Relaxed structures: Ga6AsSb5

Shear strain was applied to Ga6AsSb5 between [001] and [010]. The strain is the decrease of the right angle between them, in hundredths of a radian. Indices refer to the conventional cell of the ordered crystal (Cm). On the cubic axes of the simpler crystal in which As and Sb aren't told apart, [001] is of the type <110> and [010] is of the type <110>. Only the atoms relaxed in the strained cells.

Ga6AsSb5 (Cm), relaxed in PBE (VASP):
{"group": "Cm", "cell": {"a": 18.851, "b": 4.35, "c": 8.703, "beta": 103.33}, "sites": [["As", "2a", 0.2501, 0, 0.3748], ["Ga", "2a", 0.002, 0, 0.498], ["Ga", "2a", 0.1661, 0.5, 0.8343], ["Ga", "2a", 0.1745, 0.5, 0.3366], ["Ga", "2a", 0.329, 0, 0.1766], ["Ga", "2a", 0.33, 0, 0.6527], ["Ga", "2a", 0.4979, 0.5, 0.0014], ["Sb", "2a", 0.0839, 0.5, 0.0462], ["Sb", "2a", 0.0865, 0.5, 0.5395], ["Sb", "2a", 0.2503, 0, 0.8753], ["Sb", "2a", 0.4138, 0.5, 0.2112], ["Sb", "2a", 0.4159, 0.5, 0.7032]]}

Ga6AsSb5 (Cm), relaxed in LDA (CP2K):
{"group": "Cm", "cell": {"a": 18.384, "b": 4.243, "c": 8.488, "beta": 103.33}, "sites": [["As", "2a", 0.25, 0.5, 0.6251], ["Ga", "2a", 0.0021, 0, 0.9983], ["Ga", "2a", 0.1698, 0.5, 0.3468], ["Ga", "2a", 0.171, 0.5, 0.8237], ["Ga", "2a", 0.3255, 0, 0.6636], ["Ga", "2a", 0.334, 0, 0.1659], ["Ga", "2a", 0.4979, 0.5, 0.5019], ["Sb", "2a", 0.084, 0, 0.2966], ["Sb", "2a", 0.0863, 0, 0.7887], ["Sb", "2a", 0.2498, 0.5, 0.1248], ["Sb", "2a", 0.4135, 0, 0.4609], ["Sb", "2a", 0.4162, 0, 0.9537]]}

Ga6AsSb5 (Cm), +0.75% shear strain between [001] and [010], relaxed in r2SCAN (VASP):
12
Lattice="0.0161 4.2913 0 8.5816 0.0322 -0.0003 -2.1513 -2.1537 -9.0551" pbc="T T T"
Ga -2.112 2.137 -9.015
Sb 0.049 2.147 -7.489
Sb 4.258 2.159 -7.534
Ga 0.106 0.001 -5.955
Ga 4.185 0.012 -5.979
As 2.146 0.009 -4.529
Sb 6.437 0.025 -4.531
Ga 2.15 2.155 -3.164
Ga 6.456 2.17 -3.008
Sb 4.266 2.164 -1.568
Sb 0.047 2.145 -1.519
Ga 4.262 0.018 -0.039

Ga6AsSb5 (Cm), +0.75% shear strain between [001] and [010], relaxed in PBE (VASP):
12
Lattice="0.0163 4.3501 0 8.7027 0.0326 0 -2.182 -2.1832 -9.1715" pbc="T T T"
Ga -2.144 2.166 -9.133
Sb 0.047 2.176 -7.59
Sb 4.32 2.19 -7.629
Ga 4.245 0.015 -6.054
Ga 0.107 0.001 -6.036
As 2.175 0.008 -4.587
Sb 6.529 0.026 -4.59
Ga 2.179 2.183 -3.201
Ga 6.547 2.201 -3.046
Sb 4.327 2.192 -1.587
Sb 0.045 2.174 -1.538
Ga 4.325 0.018 -0.037

Ga6AsSb5 (Cm), +0.75% shear strain between [001] and [010], relaxed in LDA (CP2K):
12
Lattice="0.0159 4.2429 0 8.4877 0.0318 -0.0001 -2.128 -2.1294 -8.944" pbc="T T T"
Ga -2.089 2.113 -8.906
Sb 0.048 2.122 -7.4
Sb 4.215 2.136 -7.442
Ga 0.101 0.001 -5.885
Ga 4.144 0.014 -5.907
As 2.122 0.008 -4.472
Sb 6.367 0.024 -4.476
Ga 2.123 2.129 -3.122
Ga 6.384 2.146 -2.969
Sb 0.045 2.121 -1.5
Sb 4.217 2.139 -1.548
Ga 4.219 0.018 -0.037

Ga6AsSb5 (Cm), +1.5% shear strain between [001] and [010], relaxed in r2SCAN (VASP):
12
Lattice="0.0322 4.2913 0 8.5816 0.0644 -0.0003 -2.1593 -2.1617 -9.0551" pbc="T T T"
Ga -2.104 2.128 -9.015
Sb 0.057 2.148 -7.489
Sb 4.266 2.174 -7.534
Ga 0.106 0.002 -5.955
Ga 4.185 0.027 -5.979
As 2.146 0.016 -4.529
Sb 6.437 0.049 -4.531
Ga 2.158 2.162 -3.164
Ga 6.464 2.194 -3.008
Sb 4.273 2.181 -1.568
Sb 0.055 2.144 -1.519
Ga 4.262 0.035 -0.039

Ga6AsSb5 (Cm), +1.5% shear strain between [001] and [010], relaxed in PBE (VASP):
12
Lattice="0.0326 4.3501 0 8.7027 0.0653 0 -2.1902 -2.1913 -9.1715" pbc="T T T"
Ga -2.136 2.157 -9.133
Sb 0.056 2.177 -7.59
Sb 4.328 2.205 -7.629
Ga 4.245 0.029 -6.054
Ga 0.107 0.003 -6.036
As 2.175 0.016 -4.587
Sb 6.529 0.05 -4.59
Ga 2.187 2.191 -3.201
Ga 6.555 2.226 -3.047
Sb 4.335 2.209 -1.587
Sb 0.053 2.174 -1.538
Ga 4.325 0.034 -0.037

Ga6AsSb5 (Cm), +1.5% shear strain between [001] and [010], relaxed in LDA (CP2K):
12
Lattice="0.0318 4.2429 0 8.4877 0.0637 -0.0001 -2.1359 -2.1374 -8.944" pbc="T T T"
Ga -2.081 2.104 -8.906
Sb 0.056 2.123 -7.4
Sb 4.222 2.15 -7.442
Ga 0.101 0.002 -5.885
Ga 4.144 0.029 -5.907
As 2.122 0.016 -4.472
Sb 6.367 0.048 -4.476
Ga 2.131 2.137 -3.122
Ga 6.392 2.17 -2.969
Sb 0.053 2.12 -1.5
Sb 4.225 2.155 -1.548
Ga 4.219 0.034 -0.038

Ga6AsSb5 (Cm), +2.25% shear strain between [001] and [010], relaxed in r2SCAN (VASP):
12
Lattice="0.0483 4.2913 0 8.5816 0.0966 -0.0003 -2.1674 -2.1698 -9.0551" pbc="T T T"
Ga -2.096 2.119 -9.016
Sb 0.065 2.149 -7.49
Sb 4.274 2.189 -7.534
Ga 0.107 0.003 -5.955
Ga 4.185 0.042 -5.978
As 2.146 0.024 -4.529
Sb 6.437 0.073 -4.532
Ga 2.165 2.17 -3.164
Ga 6.472 2.219 -3.008
Sb 4.281 2.198 -1.568
Sb 0.063 2.143 -1.519
Ga 4.262 0.053 -0.039

Ga6AsSb5 (Cm), +2.25% shear strain between [001] and [010], relaxed in PBE (VASP):
12
Lattice="0.0489 4.3501 0 8.7027 0.0979 0 -2.1983 -2.1995 -9.1715" pbc="T T T"
Ga -2.128 2.149 -9.133
Sb 0.064 2.178 -7.59
Sb 4.336 2.22 -7.629
Ga 4.245 0.044 -6.054
Ga 0.107 0.004 -6.036
As 2.175 0.024 -4.587
Sb 6.529 0.075 -4.59
Ga 2.195 2.199 -3.201
Ga 6.563 2.25 -3.047
Sb 4.344 2.226 -1.587
Sb 0.062 2.173 -1.538
Ga 4.325 0.051 -0.038

Ga6AsSb5 (Cm), +2.25% shear strain between [001] and [010], relaxed in LDA (CP2K):
12
Lattice="0.0477 4.2429 0 8.4877 0.0955 -0.0001 -2.1439 -2.1453 -8.944" pbc="T T T"
Ga -2.073 2.096 -8.906
Sb 0.064 2.124 -7.4
Sb 4.23 2.165 -7.442
Ga 0.101 0.003 -5.885
Ga 4.144 0.043 -5.907
As 2.122 0.023 -4.472
Sb 6.367 0.072 -4.476
Ga 2.139 2.145 -3.122
Ga 6.4 2.194 -2.969
Sb 0.062 2.12 -1.5
Sb 4.233 2.172 -1.548
Ga 4.219 0.051 -0.038
